Relaxed structures: Cr3Ni5

In Cr3Ni5, one Ni atom in 20 (site 1 of 3) was replaced by Co, Cu or Au. All runs used one cell of 32 atoms, in which the atoms and the lattice relaxed.

Co substituting for Ni (site 1 of 3) in Cr3Ni5 (Cmmm), 1 in 20, spin-polarized, relaxed in PBEsol (doubtful):
{"group": "Immm", "cell": {"a": 6.939, "b": 7.212, "c": 13.744}, "sites": [["Co", "2b", 0, 0.5, 0.5], ["Cr", "2a", 0, 0, 0], ["Cr", "2c", 0, 0, 0.5], ["Cr", "4i", 0, 0, 0.2499], ["Cr", "8m", 0.2455, 0, 0.3747], ["Cr", "8m", 0.2478, 0, 0.1239], ["Ni", "2d", 0, 0.5, 0], ["Ni", "4j", 0, 0.5, 0.25], ["Ni", "8k", 0.25, 0.25, 0.25], ["Ni", "8l", 0, 0.253, 0.1249], ["Ni", "8l", 0, 0.2532, 0.3752], ["Ni", "8n", 0.2492, 0.2505, 0.5]]}

Cu substituting for Ni (site 1 of 3) in Cr3Ni5 (Cmmm), 1 in 20, spin-polarized, relaxed in PBEsol (doubtful):
{"group": "Immm", "cell": {"a": 6.974, "b": 7.2, "c": 13.772}, "sites": [["Cr", "2a", 0, 0, 0], ["Cr", "2c", 0, 0, 0.5], ["Cr", "4i", 0, 0, 0.2498], ["Cr", "8m", 0.2406, 0, 0.1268], ["Cr", "8m", 0.2457, 0, 0.3753], ["Cu", "2b", 0, 0.5, 0.5], ["Ni", "2d", 0, 0.5, 0], ["Ni", "4j", 0, 0.5, 0.2505], ["Ni", "8k", 0.25, 0.25, 0.25], ["Ni", "8l", 0, 0.2534, 0.3749], ["Ni", "8l", 0, 0.255, 0.1251], ["Ni", "8n", 0.2486, 0.2512, 0]]}

Cu substituting for Ni (site 1 of 3) in Cr3Ni5 (Cmmm), 1 in 20, spin-polarized, relaxed in r2SCAN (doubtful):
{"group": "Immm", "cell": {"a": 7.138, "b": 7.209, "c": 14.183}, "sites": [["Cr", "2a", 0, 0, 0], ["Cr", "2c", 0, 0, 0.5], ["Cr", "4i", 0, 0, 0.2509], ["Cr", "8m", 0.2474, 0.5, 0.1253], ["Cr", "8m", 0.2488, 0, 0.1263], ["Cu", "2b", 0, 0.5, 0.5], ["Ni", "2d", 0, 0.5, 0], ["Ni", "4j", 0, 0.5, 0.2504], ["Ni", "8k", 0.25, 0.25, 0.25], ["Ni", "8l", 0, 0.2534, 0.3749], ["Ni", "8l", 0, 0.2543, 0.1253], ["Ni", "8n", 0.2489, 0.2517, 0]]}

Au substituting for Ni (site 1 of 3) in Cr3Ni5 (Cmmm), 1 in 20, spin-polarized, relaxed in PBEsol (doubtful):
{"group": "Immm", "cell": {"a": 7.007, "b": 7.237, "c": 13.891}, "sites": [["Au", "2b", 0, 0.5, 0.5], ["Cr", "2a", 0, 0, 0], ["Cr", "2c", 0, 0, 0.5], ["Cr", "4i", 0, 0, 0.2509], ["Cr", "8m", 0.2331, 0, 0.1298], ["Cr", "8m", 0.2471, 0, 0.3747], ["Ni", "2d", 0, 0.5, 0], ["Ni", "4j", 0, 0.5, 0.2512], ["Ni", "8k", 0.25, 0.25, 0.25], ["Ni", "8l", 0, 0.2469, 0.3725], ["Ni", "8l", 0, 0.2563, 0.126], ["Ni", "8n", 0.2442, 0.2566, 0]]}

Au substituting for Ni (site 1 of 3) in Cr3Ni5 (Cmmm), 1 in 20, spin-polarized, relaxed in r2SCAN (doubtful):
{"group": "Immm", "cell": {"a": 7.176, "b": 7.239, "c": 14.329}, "sites": [["Au", "2b", 0, 0.5, 0.5], ["Cr", "2a", 0, 0, 0], ["Cr", "2c", 0, 0, 0.5], ["Cr", "4i", 0, 0, 0.2516], ["Cr", "8m", 0.2424, 0, 0.1295], ["Cr", "8m", 0.2471, 0.5, 0.1257], ["Ni", "2d", 0, 0.5, 0], ["Ni", "4j", 0, 0.5, 0.2502], ["Ni", "8k", 0.25, 0.25, 0.25], ["Ni", "8l", 0, 0.2491, 0.3721], ["Ni", "8l", 0, 0.2555, 0.1258], ["Ni", "8n", 0.244, 0.256, 0]]}
